Relaxed structures: WMoN2

Shear strain was applied to WMoN2 between [1-100] and [0001]. The strain is the decrease of the right angle between them, in hundredths of a radian. Only the atoms relaxed in the strained cells.

WMoN2 (P-6m2), +1.2% shear strain between [1-100] and [0001], relaxed in PBEsol (VASP):
{"group": "Cm", "cell": {"a": 4.9, "b": 2.829, "c": 11.41, "beta": 90.69}, "sites": [["Mo", "2a", 0.0001, 0, 0.6235], ["Mo", "2a", 0.4999, 0.5, 0.3765], ["N", "2a", 0.1665, 0.5, 0.75], ["N", "2a", 0.1668, 0.5, 0.25], ["N", "2a", 0.3334, 0, 0.5], ["N", "2a", 0.3334, 0, 0], ["W", "2a", 0.0001, 0, 0.8735], ["W", "2a", 0.4999, 0.5, 0.1265]]}

WMoN2 (P-6m2), +2.4% shear strain between [1-100] and [0001], relaxed in PBEsol (VASP):
{"group": "Cm", "cell": {"a": 4.9, "b": 2.829, "c": 11.411, "beta": 91.38}, "sites": [["Mo", "2a", 0.0001, 0, 0.6235], ["Mo", "2a", 0.4999, 0.5, 0.3765], ["N", "2a", 0.1662, 0.5, 0.75], ["N", "2a", 0.1667, 0.5, 0.25], ["N", "2a", 0.3335, 0, 0.5], ["N", "2a", 0.3336, 0, 0], ["W", "2a", 0.0001, 0, 0.8735], ["W", "2a", 0.4999, 0.5, 0.1265]]}

WMoN2 (P-6m2), +3.6% shear strain between [1-100] and [0001], relaxed in PBEsol (VASP):
{"group": "Cm", "cell": {"a": 4.901, "b": 2.829, "c": 11.412, "beta": 92.06}, "sites": [["Mo", "2a", 0.0001, 0, 0.6235], ["Mo", "2a", 0.4999, 0.5, 0.3765], ["N", "2a", 0.1658, 0.5, 0.75], ["N", "2a", 0.1666, 0.5, 0.2501], ["N", "2a", 0.3338, 0, 0.5], ["N", "2a", 0.3339, 0, 0], ["W", "2a", 0.0002, 0, 0.8735], ["W", "2a", 0.4998, 0.5, 0.1265]]}
